Relaxed structures: HfO2

Films of HfO2 with (100) faces were cut to different thicknesses. Each has the bulk's composition, and bare surfaces. The in-plane lattice was held at the bulk's, and all atoms relaxed.

The (100) surface of HfO2 (P42/nmc), 10.8 Å film, relaxed in PBE (GPAW):
18
Lattice="3.6053 0 0 0 5.2286 0 0 0 21.972" pbc="T T F"
O 0 0.509 6.254
O 0 2.943 6.317
Hf 1.803 1.655 6.661
Hf 0 4.326 7.797
O 1.803 0.21 8.066
O 1.803 2.934 8.24
O 0 4.027 9.976
O 0 1.524 10.129
Hf 1.803 2.568 10.366
Hf 0 0.047 11.606
O 1.803 1.09 11.843
O 1.803 3.815 11.996
O 0 4.909 13.732
O 0 2.404 13.906
Hf 1.803 3.516 14.175
Hf 0 0.96 15.311
O 1.803 2.106 15.718
O 1.803 4.9 15.655

The (100) surface of HfO2 (P42/nmc), 14.4 Å film, relaxed in PBE (GPAW):
24
Lattice="3.6053 0 0 0 5.2286 0 0 0 25.5608" pbc="T T F"
O 0 0.126 6.177
O 0 2.562 6.242
Hf 1.803 1.272 6.579
Hf 0 3.945 7.725
O 1.803 5.059 7.99
O 1.803 2.55 8.158
O 0 3.635 9.901
O 0 1.121 10.054
Hf 1.803 2.159 10.27
Hf 0 4.874 11.552
O 1.803 0.688 11.771
O 1.803 3.405 11.896
O 0 4.438 13.664
O 0 1.926 13.79
Hf 1.803 2.969 14.009
Hf 0 0.455 15.291
O 1.803 1.493 15.507
O 1.803 4.208 15.66
O 0 0.064 17.403
O 0 2.784 17.571
Hf 1.803 3.898 17.836
Hf 0 1.343 18.982
O 1.803 0.052 19.319
O 1.803 2.488 19.384
